Relaxed structures: HfZn2

In HfZn2, one Hf atom in 8 was replaced by Sc, Ti or Zr. All runs used one cell of 24 atoms, in which the atoms and the lattice relaxed.

Ti substituting for Hf in HfZn2 (Fd-3m), 1 in 8, relaxed in PBEsol (Quantum ESPRESSO):
{"group": "P-43m", "cell": {"a": 7.197}, "sites": [["Hf", "3c", 0, 0.5, 0.5], ["Hf", "4e", 0.2468, 0.2468, 0.7532], ["Ti", "1a", 0, 0, 0], ["Zn", "4e", 0.3749, 0.3749, 0.3749], ["Zn", "12i", 0.1244, 0.1244, 0.3734]]}
